Pb3HgS4 (P4/mmm)

This crystal was modelled from Pb3HgTe4 (P4/mmm) by replacing Te by S.

Method
Structure relaxed by r2SCAN in the program VASP. Relaxed separately: PBEsol (GPAW), the machine-learned potential PET-OMAD-S and LDA (VASP).

Computing times, on virtual CPUs of a shared AMD EPYC server
Method | k-points | One run
r2SCAN (VASP) | 9×9×3 | not given
r2SCAN (GPAW) | 9×9×3 | 1.8 min on 8 CPUs
PBEsol (GPAW) | 9×9×3 | 2.2 min on 2 CPUs
LDA (VASP) | 9×9×3 | not given
r2SCAN+rVV10 (VASP) | 9×9×3 | not given
HSE06 (VASP) | 10×10×4 | not given
PET-OMAD-S | n/a | under 1 s on 1 CPU
One run is the wall time to compute the 8-atom cell from scratch, at fixed geometry with those k-points, plus any analysis of its bands, orbitals and charges, which differs between methods. HSE06 (VASP) takes its exact exchange from every second k-point along each axis.

A machine-learned potential finds that this structure, once disturbed, distorts and gains at least 26 meV per atom. The formation energy's elemental references include the S8 molecule. The density of states is a broadened average over interpolated bands, and can be 20% or more from the value at the Fermi level itself.

Structure
{"space_group": "P4/mmm (No. 123)", "abc_angstrom": [4.183, 4.183, 11.618], "angles": [90, 90, 90], "sites": [["S", "1c", 0.5, 0.5, 0], ["S", "1d", 0.5, 0.5, 0.5], ["S", "2g", 0, 0, 0.265], ["Hg", "1b", 0, 0, 0.5], ["Pb", "1a", 0, 0, 0], ["Pb", "2h", 0.5, 0.5, 0.2594]]}

Stability
At 0 K, PET-OMAD-S finds a vibration that is very soft or unstable.

Properties
Property | Method and value
Formation energy (eV/atom) | r2SCAN gives −0.493, PBEsol gives −0.417, PET-OMAD-S gives −0.407, LDA gives −0.484
Volume per atom (Å³) | r2SCAN gives 25.41, PBEsol gives 24.39, PET-OMAD-S gives 24.44, LDA gives 23.83
Bulk modulus (GPa) | PET-OMAD-S gives 55
Density of states at E_F (states/eV per atom) | r2SCAN gives 0.06, PBEsol gives 0.11, LDA gives 0.13

It has no band gap in r2SCAN, and the states at the Fermi level are mainly S p and Hg s. It has none in HSE06 either. Local-orbital BLYP in the program SIESTA disagrees on the volume per atom, giving 28.08 Å³.